Relaxed structures: TaCo2

Hydrostatic pressure was applied to TaCo2. The atoms and the lattice relaxed at each pressure.

TaCo2 (Fd-3m), at 3 GPa, spin-polarized, relaxed in PBEsol:
{"group": "Fd-3m", "origin": 2, "cell": {"a": 6.619}, "sites": [["Co", "16d", 0, 0, 0.5], ["Ta", "8a", 0.125, 0.125, 0.125]]}

TaCo2 (Fd-3m), at 3 GPa, spin-polarized, relaxed in r2SCAN (doubtful):
{"group": "Fd-3m", "origin": 2, "cell": {"a": 6.726}, "sites": [["Co", "16c", 0, 0, 0], ["Ta", "8b", 0.125, 0.125, 0.625]]}

TaCo2 (Fd-3m), at 6 GPa, spin-polarized, relaxed in PBEsol:
{"group": "Fd-3m", "origin": 2, "cell": {"a": 6.597}, "sites": [["Co", "16d", 0, 0, 0.5], ["Ta", "8a", 0.125, 0.125, 0.125]]}

TaCo2 (Fd-3m), at 6 GPa, spin-polarized, relaxed in r2SCAN (doubtful):
{"group": "Fd-3m", "origin": 2, "cell": {"a": 6.699}, "sites": [["Co", "16d", 0, 0, 0.5], ["Ta", "8a", 0.125, 0.125, 0.125]]}

TaCo2 (Fd-3m), at 12 GPa, spin-polarized, relaxed in PBEsol:
{"group": "Fd-3m", "origin": 2, "cell": {"a": 6.554}, "sites": [["Co", "16c", 0, 0, 0], ["Ta", "8b", 0.125, 0.125, 0.625]]}

TaCo2 (Fd-3m), at 12 GPa, spin-polarized, relaxed in r2SCAN (doubtful):
{"group": "Fd-3m", "origin": 2, "cell": {"a": 6.65}, "sites": [["Co", "16c", 0, 0, 0], ["Ta", "8b", 0.125, 0.125, 0.625]]}
